Relaxed structures: Co2Pt2Ni3

The amount of Fe in Co2Pt2Ni3 was varied, by putting it in place of one Ni atom (next to 6 Co and 6 Ni) in cells of 28 and 14 atoms. In each cell the atoms and the lattice relaxed.

Fe substituting for Ni (next to 6 Co and 6 Ni) in Co2Pt2Ni3 (R-3m), 8.33% Fe, spin-polarized, relaxed in r2SCAN (doubtful: the cell, or its vacuum, may be too small for this result):
{"group": "R-3m", "cell": {"a": 5.238, "c": 43.756}, "sites": [["Co", "6c", 0, 0, 0.2887], ["Co", "18h", 0.0055, 0.5027, 0.7119], ["Fe", "3a", 0, 0, 0], ["Ni", "6c", 0, 0, 0.1452], ["Ni", "9e", 0, 0.5, 0], ["Ni", "18h", 0.0008, 0.5004, 0.1449], ["Pt", "6c", 0, 0, 0.4284], ["Pt", "18h", 0.0001, 0.5001, 0.4282]]}

Fe substituting for Ni (next to 6 Co and 6 Ni) in Co2Pt2Ni3 (R-3m), 8.33% Fe, spin-polarized, relaxed in PBEsol (doubtful: the cell, or its vacuum, may be too small for this result):
{"group": "R-3m", "cell": {"a": 5.212, "c": 43.216}, "sites": [["Co", "6c", 0, 0, 0.2887], ["Co", "18h", 0.0017, 0.5009, 0.7115], ["Fe", "3a", 0, 0, 0], ["Ni", "6c", 0, 0, 0.1447], ["Ni", "9e", 0, 0.5, 0], ["Ni", "18h", 0.0002, 0.5001, 0.8553], ["Pt", "6c", 0, 0, 0.4281], ["Pt", "18h", 0, 0.5, 0.4279]]}

Fe substituting for Ni (next to 6 Co and 6 Ni) in Co2Pt2Ni3 (R-3m), 16.7% Fe, spin-polarized, relaxed in r2SCAN:
14
Lattice="-1.3208 2.2878 0 1.3208 2.2878 0 -1.3208 0.7626 -28.8245" pbc="T T T"
Co -1.321 3.813 -26.935
Pt -1.321 2.288 -24.742
Ni 0 3.05 -22.586
Ni -1.321 3.813 -20.692
Pt -1.321 2.288 -18.518
Co 0 3.05 -16.361
Ni 0 1.525 -14.412
Co -1.321 2.288 -12.464
Pt 0 3.05 -10.306
Ni 0 1.525 -8.132
Ni -1.321 2.288 -6.238
Pt 0 3.05 -4.083
Co 0 1.525 -1.889
Fe 0 0 0

Fe substituting for Ni (next to 6 Co and 6 Ni) in Co2Pt2Ni3 (R-3m), 16.7% Fe, spin-polarized, relaxed in PBEsol:
14
Lattice="-1.3072 2.2641 0 1.3072 2.2641 0 -1.3072 0.7547 -28.7078" pbc="T T T"
Co -1.307 3.773 -26.791
Pt -1.307 2.264 -24.633
Ni 0 3.019 -22.479
Ni -1.307 3.773 -20.583
Pt -1.307 2.264 -18.424
Co 0 3.019 -16.287
Ni 0 1.509 -14.354
Co -1.307 2.264 -12.421
Pt 0 3.019 -10.283
Ni 0 1.509 -8.125
Ni -1.307 2.264 -6.229
Pt 0 3.019 -4.075
Co 0 1.509 -1.917
Fe 0 0 0
